CoB4 (Pnnm)

The starting structure is that of MnB4 (Pnnm), with Mn replaced by Co.

Method
The geometry is from PBEsol (VASP, 520 eV cutoff) under symmetry constraints. Values from the machine-learned potential SevenNet-0 follow a separate relaxation.

Computing times, on virtual CPUs of a shared server
Method | k-points | One run
PBEsol (VASP) | 8×6×12 | 2.4 min on 1 CPU
SevenNet-0 | n/a | under 1 s on 1 CPU
One run is the wall time to compute the 10-atom cell from scratch, at fixed geometry with those k-points, plus any analysis of its bands, orbitals and charges, which differs between methods.

The density of states is a broadened average over interpolated bands, and can be 20% or more from the value at the Fermi level itself. The properties listed below are for a state with no moment on Co.

Structure
data_CoB4
_symmetry_space_group_name_H-M 'Pnnm'
_symmetry_Int_Tables_number 58
_cell_length_a 4.537
_cell_length_b 5.306
_cell_length_c 2.932
_cell_angle_alpha 90
_cell_angle_beta 90
_cell_angle_gamma 90
loop_
_atom_site_label
_atom_site_fract_x
_atom_site_fract_y
_atom_site_fract_z
B1 0.1441 0.6176 0
B2 0.2533 0.3088 0
Co1 0 0 0

Properties
Property | PBEsol | SevenNet-0
Formation energy (eV/atom) | −0.104 | −0.178
Volume per atom (Å³) | 7.06 | 7.36
Bulk modulus (GPa) | n/a | 209
Density of states at E_F (states/eV per atom) | 0.43 | n/a
Highest phonon at Γ (cm⁻¹) | 916 | 916

It has no band gap in PBEsol, and the states at the Fermi level are mainly Co d and B p.

Stability
At 0 K, PBEsol finds no imaginary vibration at the zone centre, though SevenNet-0 finds it unstable, with imaginary vibration in a supercell of 80 atoms (down to 44i cm⁻¹).